Relaxed structures: Ba3Ge4

Biaxial strain was applied to Ba3Ge4 in the (001) plane. Positive strain is tensile. The atoms and the rest of the lattice relaxed, so that the only stress is the imposed one.

Ba3Ge4 (Cmmm), relaxed in r2SCAN (VASP):
{"group": "Cmmm", "cell": {"a": 11.832, "b": 12.28, "c": 12.168}, "sites": [["Ba", "4g", 0.1625, 0.5, 0], ["Ba", "4j", 0, 0.1583, 0.5], ["Ba", "4k", 0, 0, 0.1604], ["Ba", "4l", 0, 0.5, 0.3249], ["Ba", "8m", 0.25, 0.25, 0.2557], ["Ge", "8n", 0, 0.2926, 0.1394], ["Ge", "8o", 0.1974, 0, 0.3494], ["Ge", "8p", 0.1379, 0.2031, 0], ["Ge", "8q", 0.1949, 0.3964, 0.5]]}

Ba3Ge4 (Cmmm), -0.5% biaxial strain in the (001) plane, relaxed in r2SCAN (VASP):
{"group": "Cmmm", "cell": {"a": 11.752, "b": 12.222, "c": 12.222}, "sites": [["Ba", "4g", 0.1619, 0.5, 0], ["Ba", "4j", 0, 0.1584, 0.5], ["Ba", "4k", 0, 0, 0.1602], ["Ba", "4l", 0, 0.5, 0.3249], ["Ba", "8m", 0.25, 0.25, 0.2556], ["Ge", "8n", 0, 0.2929, 0.1385], ["Ge", "8o", 0.1972, 0, 0.3499], ["Ge", "8p", 0.139, 0.203, 0], ["Ge", "8q", 0.1947, 0.3959, 0.5]]}

Ba3Ge4 (Cmmm), -0.5% biaxial strain in the (001) plane, relaxed in PBEsol (GPAW):
{"group": "Cmmm", "cell": {"a": 11.601, "b": 12.064, "c": 12.082}, "sites": [["Ba", "4g", 0.1622, 0.5, 0], ["Ba", "4j", 0, 0.1605, 0.5], ["Ba", "4k", 0, 0, 0.1592], ["Ba", "4l", 0, 0.5, 0.3256], ["Ba", "8m", 0.25, 0.25, 0.2569], ["Ge", "8n", 0, 0.2966, 0.1352], ["Ge", "8o", 0.1983, 0, 0.3492], ["Ge", "8p", 0.1424, 0.2013, 0], ["Ge", "8q", 0.195, 0.3895, 0.5]]}

Ba3Ge4 (Cmmm), -1% biaxial strain in the (001) plane, relaxed in r2SCAN (VASP):
{"group": "Cmmm", "cell": {"a": 11.693, "b": 12.161, "c": 12.271}, "sites": [["Ba", "4g", 0.1613, 0.5, 0], ["Ba", "4j", 0, 0.1586, 0.5], ["Ba", "4k", 0, 0, 0.1601], ["Ba", "4l", 0, 0.5, 0.325], ["Ba", "8m", 0.25, 0.25, 0.2555], ["Ge", "8n", 0, 0.2931, 0.138], ["Ge", "8o", 0.1971, 0, 0.3505], ["Ge", "8p", 0.1396, 0.203, 0], ["Ge", "8q", 0.1946, 0.3953, 0.5]]}

Ba3Ge4 (Cmmm), -1% biaxial strain in the (001) plane, relaxed in PBEsol (GPAW):
{"group": "Cmmm", "cell": {"a": 11.543, "b": 12.004, "c": 12.13}, "sites": [["Ba", "4g", 0.1617, 0.5, 0], ["Ba", "4j", 0, 0.1611, 0.5], ["Ba", "4k", 0, 0, 0.1592], ["Ba", "4l", 0, 0.5, 0.3257], ["Ba", "8m", 0.25, 0.25, 0.2565], ["Ge", "8n", 0, 0.2968, 0.135], ["Ge", "8o", 0.1984, 0, 0.3501], ["Ge", "8p", 0.1425, 0.2012, 0], ["Ge", "8q", 0.1951, 0.3882, 0.5]]}

Ba3Ge4 (Cmmm), -1.5% biaxial strain in the (001) plane, relaxed in r2SCAN (VASP):
{"group": "Cmmm", "cell": {"a": 11.634, "b": 12.1, "c": 12.323}, "sites": [["Ba", "4g", 0.1607, 0.5, 0], ["Ba", "4j", 0, 0.1588, 0.5], ["Ba", "4k", 0, 0, 0.1601], ["Ba", "4l", 0, 0.5, 0.3252], ["Ba", "8m", 0.25, 0.25, 0.2552], ["Ge", "8n", 0, 0.2933, 0.1376], ["Ge", "8o", 0.1968, 0, 0.3512], ["Ge", "8p", 0.1401, 0.2029, 0], ["Ge", "8q", 0.1943, 0.3947, 0.5]]}

Ba3Ge4 (Cmmm), -1.5% biaxial strain in the (001) plane, relaxed in PBEsol (GPAW):
{"group": "Cmmm", "cell": {"a": 11.485, "b": 11.943, "c": 12.181}, "sites": [["Ba", "4g", 0.1612, 0.5, 0], ["Ba", "4j", 0, 0.1611, 0.5], ["Ba", "4k", 0, 0, 0.1593], ["Ba", "4l", 0, 0.5, 0.3259], ["Ba", "8m", 0.25, 0.25, 0.2562], ["Ge", "8n", 0, 0.2971, 0.1349], ["Ge", "8o", 0.198, 0, 0.3508], ["Ge", "8p", 0.1425, 0.2011, 0], ["Ge", "8q", 0.1951, 0.3875, 0.5]]}

Ba3Ge4 (Cmmm), -1.5% biaxial strain in the (001) plane, other dimensions held, relaxed in r2SCAN (VASP):
{"group": "Cmmm", "cell": {"a": 11.634, "b": 12.1, "c": 12.168}, "sites": [["Ba", "4g", 0.1611, 0.5, 0], ["Ba", "4j", 0, 0.1591, 0.5], ["Ba", "4k", 0, 0, 0.1595], ["Ba", "4l", 0, 0.5, 0.3249], ["Ba", "8m", 0.25, 0.25, 0.2559], ["Ge", "8n", 0, 0.293, 0.1384], ["Ge", "8o", 0.1972, 0, 0.3499], ["Ge", "8p", 0.1403, 0.2028, 0], ["Ge", "8q", 0.1947, 0.3945, 0.5]]}

Ba3Ge4 (Cmmm), -1.5% biaxial strain in the (001) plane, other dimensions held, relaxed in PBEsol (GPAW):
{"group": "Cmmm", "cell": {"a": 11.485, "b": 11.943, "c": 12.026}, "sites": [["Ba", "4g", 0.1612, 0.5, 0], ["Ba", "4j", 0, 0.1611, 0.5], ["Ba", "4k", 0, 0, 0.1587], ["Ba", "4l", 0, 0.5, 0.3276], ["Ba", "8m", 0.25, 0.25, 0.2564], ["Ge", "8n", 0, 0.2969, 0.1355], ["Ge", "8o", 0.2001, 0, 0.3505], ["Ge", "8p", 0.1427, 0.2006, 0], ["Ge", "8q", 0.1968, 0.3832, 0.5]]}
